Pt7PdGeSi7 (Pm)

The starting structure is that of PtSi (Pnma), with 1/8 of the Pt replaced by Pd and 1/8 of the Si replaced by Ge in one ordered arrangement.

Method
PBEsol: plane-wave DFT, gave the structure
PET-MAD-S 1.6: machine-learned potential, relaxed for itself

Computing times, on virtual CPUs of a shared Intel Xeon (Granite Rapids) server
Method | k-points | One run
PBEsol | 6×9×3 | 2.7 min on 2 CPUs
r2SCAN | 6×9×3 | 2.2 min on 4 CPUs
PET-MAD-S 1.6 | n/a | under 1 s on 1 CPU
One run is the wall time to compute the 16-atom cell from scratch, at fixed geometry with those k-points, plus any analysis of its bands, orbitals and charges, which differs between methods.

The density of states is a broadened average over interpolated bands, and can be 20% or more from the value at the Fermi level itself.

Structure
The crystal is monoclinic (Pm). Its primitive cell in POSCAR format:
Pt7PdGeSi7
1.0
5.6008 0 0
0 3.5931 0
-0.0041 0 11.9379
Si Ge Pd Pt
7 1 1 7
Direct
0.6782 0 0.9568
0.3212 0.5 0.5417
0.1779 0 0.7909
0.8205 0.5 0.7081
0.6777 0 0.4602
0.319 0.5 0.0411
0.8203 0.5 0.2071
0.1801 0 0.2935
0.995 0.5 0.4105
0.4975 0 0.6545
0.5026 0.5 0.8464
0.9972 0 0.5978
0.0033 0.5 0.9015
0.5033 0 0.1498
0.5089 0.5 0.3488
0.9973 0 0.0913

Properties
Property | Method and value
Formation energy (eV/atom) | PBEsol gives −0.701, PET-MAD-S 1.6 gives −0.652
Volume per atom (Å³) | PBEsol gives 15.01, PET-MAD-S 1.6 gives 15.27
Density of states within 0.4 eV of E_F (states/eV per atom) | PBEsol gives 0.25

It has no band gap in PBEsol.

Stability
At 0 K, PET-MAD-S 1.6 finds a vibration that is very soft or unstable.